Relaxed structures: Ti4GeSi

One point defect at a time was put into Ti4GeSi: Ti vacancy; Ge vacancy. The perfect cell has 24 atoms. Its lattice was held, and the atoms relaxed.

Ti4GeSi (P4/mcc), relaxed in PBEsol (our DFT code):
{"group": "P4/mcc", "cell": {"a": 6.104, "c": 4.979}, "sites": [["Ge", "2a", 0, 0, 0.25], ["Si", "2c", 0.5, 0.5, 0.25], ["Ti", "8m", 0.1555, 0.3506, 0]]}

Ti4GeSi (P4/mcc), relaxed in N12 (VASP):
{"group": "P4/mcc", "cell": {"a": 6.091, "c": 4.983}, "sites": [["Ge", "2a", 0, 0, 0.25], ["Si", "2c", 0.5, 0.5, 0.25], ["Ti", "8m", 0.1573, 0.3471, 0]]}

A neutral Ti vacancy in Ti4GeSi (P4/mcc), 24-atom cell, relaxed in r2SCAN (our DFT code):
23
Lattice="6.1576 0 4.9961 0 6.1576 4.9961 -6.1576 0 4.9961" pbc="T T T"
Ge 0.017 0.126 1.231
Ti 2.156 0.963 2.534
Ti -1 2.157 2.622
Ti 3.965 0.94 4.996
Ti -2.114 0.954 4.996
Ti 0.963 2.146 4.996
Ti -1 4.045 4.996
Si -3.177 3.071 6.229
Si 3.133 3.078 6.237
Ti -1 2.157 7.37
Ti 0.961 4.039 7.367
Ti 2.156 0.963 7.458
Ti -2.142 5.18 7.481
Ti 4.016 5.18 7.507
Ti -5.197 4.039 7.621
Ge -0.005 6.089 8.747
Ge 0.017 0.126 8.761
Si -3.025 3.078 8.752
Si 2.981 3.071 8.76
Ti -0.834 3.854 9.992
Ti -3.992 5.159 9.992
Ti 2.171 5.233 9.992
Ge -0.005 6.089 11.238

A neutral Ti vacancy in Ti4GeSi (P4/mcc), 24-atom cell, relaxed in PBEsol (our DFT code):
23
Lattice="6.1044 0 4.9786 0 6.1044 4.9786 -6.1044 0 4.9786" pbc="T T T"
Ge 0.021 0.134 1.227
Ti 2.144 0.947 2.537
Ti -0.992 2.138 2.618
Ti -2.102 0.945 4.979
Ti 3.928 0.931 4.979
Ti 0.955 2.124 4.979
Ti -0.994 4.015 4.979
Si -3.158 3.042 6.205
Si 3.111 3.057 6.214
Ti -0.992 2.138 7.339
Ti 0.95 4.005 7.337
Ti 2.144 0.947 7.421
Ti -2.127 5.14 7.443
Ti 3.977 5.14 7.493
Ti -5.154 4.005 7.599
Ge 0.021 0.134 8.731
Si 2.946 3.042 8.73
Si -2.993 3.057 8.721
Ge -0.011 6.032 8.716
Ti -0.795 3.793 9.957
Ti -3.962 5.121 9.957
Ti 2.148 5.193 9.957
Ge -0.011 6.032 11.199

A neutral Ti vacancy in Ti4GeSi (P4/mcc), 24-atom cell, relaxed in N12 (VASP):
23
Lattice="6.0914 0 4.9827 0 6.0914 4.9827 -6.0914 0 4.9827" pbc="T T T"
Ge 0.018 0.121 1.228
Ti -1.004 2.109 2.6
Ti -2.093 0.949 4.983
Ti 3.934 0.932 4.983
Ti 0.962 2.098 4.983
Ti -0.995 4.027 4.983
Si -3.136 3.039 6.202
Si 3.102 3.052 6.211
Ti 2.115 0.963 7.449
Ti -1.004 2.109 7.365
Ti 0.965 4.014 7.371
Ti -3.976 0.963 7.499
Ti -2.11 5.124 7.464
Ti 3.982 5.124 7.484
Ti -5.126 4.014 7.577
Ge 0.018 0.121 8.737
Si 2.955 3.039 8.746
Si -2.989 3.052 8.737
Ge -0.013 6.026 8.725
Ti -0.78 3.788 9.965
Ti -3.971 5.107 9.965
Ti 2.122 5.168 9.965
Ge -0.013 6.026 11.205

A neutral Ge vacancy in Ti4GeSi (P4/mcc), 24-atom cell, relaxed in r2SCAN (our DFT code):
{"group": "I422", "cell": {"a": 8.708, "c": 9.992}, "sites": [["Ge", "2b", 0, 0, 0.5], ["Ge", "4e", 0, 0, 0.2383], ["Si", "4c", 0, 0.5, 0], ["Si", "4d", 0, 0.5, 0.25], ["Ti", "16k", 0.0954, 0.253, 0.1263], ["Ti", "16k", 0.0983, 0.2523, 0.6263]]}

A neutral Ge vacancy in Ti4GeSi (P4/mcc), 24-atom cell, relaxed in PBEsol (our DFT code):
{"group": "I422", "cell": {"a": 8.633, "c": 9.957}, "sites": [["Ge", "2b", 0, 0, 0.5], ["Ge", "4e", 0, 0, 0.2394], ["Si", "4c", 0, 0.5, 0], ["Si", "4d", 0, 0.5, 0.25], ["Ti", "16k", 0.0952, 0.2521, 0.1254], ["Ti", "16k", 0.0991, 0.2521, 0.626]]}

A neutral Ge vacancy in Ti4GeSi (P4/mcc), 24-atom cell, relaxed in N12 (VASP):
{"group": "I422", "cell": {"a": 8.614, "c": 9.965}, "sites": [["Ge", "2b", 0, 0, 0.5], ["Ge", "4e", 0, 0, 0.2428], ["Si", "4c", 0, 0.5, 0], ["Si", "4d", 0, 0.5, 0.25], ["Ti", "16k", 0.0919, 0.2503, 0.1246], ["Ti", "16k", 0.0967, 0.2514, 0.6254]]}
